Crystal record: BaPbRu2O6 (P4/mmm)

This crystal was modelled from BaSrRu2O6 (P4/mmm; itself made from SrRuO3 by substitution) by replacing Sr by Pb.

How was it computed?
Structure relaxed by PBE in the program VASP. Also run on that structure: r2SCAN (VASP) and all-electron PBEsol (FLEUR). Relaxed separately: the machine-learned potential MACE-MPA-0.

Computing times, on virtual CPUs of a shared server
Method | k-points | One run
PBE (VASP) | 8×8×4 | not given
PBEsol (FLEUR) | 8×8×4 | 8.4 min on 8 CPUs
r2SCAN (VASP) | 8×8×4 | not given
MACE-MPA-0 | n/a | under 1 s on 1 CPU
One run is the wall time to compute the 10-atom cell from scratch, at fixed geometry with those k-points, plus any analysis of its bands, orbitals and charges, which differs between methods.

A machine-learned potential finds that this structure, once disturbed, distorts and gains at least 11 meV per atom. The density of states is a broadened average over interpolated bands, and can be 20% or more from the value at the Fermi level itself. PBE often misses the gap of magnetic compounds like this one. The spins were started parallel, and another order may lie lower.

Where are the atoms?
The crystal is tetragonal (P4/mmm). Its primitive cell in extended XYZ format, in Å:
10
Lattice="-4.0197 0 0 0 -4.0197 0 0 0 8.0391" pbc="T T T"
O -2.01 0 5.971
O 0 0 0
O 0 -2.01 5.971
O -2.01 0 2.068
O 0 0 4.02
O 0 -2.01 2.068
Pb -2.01 -2.01 4.02
Ru 0 0 6.011
Ru 0 0 2.028
Ba -2.01 -2.01 0

What is known of its stability?
At 0 K, MACE-MPA-0 finds a vibration that is very soft or unstable.

What does the calculation predict?
Formation energy (eV/atom): PBE gives −1.339, MACE-MPA-0 gives −1.462
Spin moment per atom (μB): PBE gives 0.37, r2SCAN gives 0.42, PBEsol gives 0.33
Volume per atom (Å³): PBE gives 12.99, MACE-MPA-0 gives 13.14
Bulk modulus (GPa): MACE-MPA-0 gives 164
Density of states at E_F (states/eV per atom): PBE gives 0.50, r2SCAN gives 0.27, PBEsol gives 0.57

It has no band gap in PBE, and the states at the Fermi level are mainly Ru d and O p. With 10×10×5 k-points in place of 8×8×4, PBE gives a spin moment per atom of 0.33 μB and a density of states at E_F of 0.56 states/eV per atom.